Orthorhombic Zn7S3Te4 from first principles

The starting structure is that of ZnTe (F-43m), with 3/7 of the Te replaced by S in one ordered arrangement.

HSE06: hybrid DFT (our DFT code), gave the structure
r2SCAN: meta-GGA DFT (our DFT code), relaxed for itself
r2SCAN+SOC: meta-GGA DFT (our DFT code), at the HSE06 geometry
PET-OMat-S: machine-learned potential, relaxed for itself

Computing times, on virtual CPUs of a shared AMD EPYC server
Method | k-points | One run
HSE06 (our DFT code) | 4×4×4 | 3.4 min on 4 CPUs
r2SCAN (our DFT code) | 6×6×6 | 1.9 min on 2 CPUs
TASK (VASP) | 6×6×6 | not given
r2SCAN+SOC (our DFT code) | 6×6×6 | 3.8 min on 6 CPUs
DD-r2SCANH (VASP) | 3×3×3 | not given
PET-OMat-S | n/a | under 1 s on 1 CPU
One run is the wall time to compute the 14-atom cell from scratch, at fixed geometry with those k-points, plus any analysis of its bands, orbitals and charges, which differs between methods. One run of DD-r2SCANH (VASP) leaves out the run for its permittivity. Semilocal runs correct the energies, forces and stresses of HSE06 (our DFT code) for a coarse k-mesh, and a single run's time leaves them out.

The formation energy's elemental references include the S8 molecule. The HSE06 k-mesh is coarse, which can put its gap about 0.05 eV off.

The crystal is orthorhombic, Imm2 (No. 44), with a = 4.131 Å, b = 29.138 Å, c = 5.780 Å. Its sites are S 4d (0, 0.4379, 0.748), 2a (0, 0, 0.744); Zn 4d (0, 0.2128, 0.521), 4d (0, 0.3703, 0.525), 4d (0, 0.0618, 0.473), 2b (0, 1/2, 0.475); Te 4d (0, 0.2906, 0.750), 4d (0, 0.1342, 0.749).

Property | Method and value
Band gap (eV) | HSE06 gives 1.55, r2SCAN gives 1.13, r2SCAN+SOC gives 0.99
Formation energy (eV/atom) | HSE06 gives −0.716, r2SCAN gives −0.693, PET-OMat-S gives −0.571
Volume per atom (Å³) | HSE06 gives 24.84, r2SCAN gives 24.43, PET-OMat-S gives 25.26
Bulk modulus (GPa) | PET-OMat-S gives 49
Harmonic-mean electron mass (m_e) | r2SCAN gives 0.148
Harmonic-mean hole mass (m_e) | r2SCAN gives 0.29
Shear modulus (GPa) | PET-OMat-S gives 26

The force field Stillinger-Weber disagrees on the bulk modulus, giving 86 GPa. TASK in the program VASP disagrees on the band gap, giving 1.95 eV.

At 0 K, HSE06 finds no imaginary vibration at the zone centre.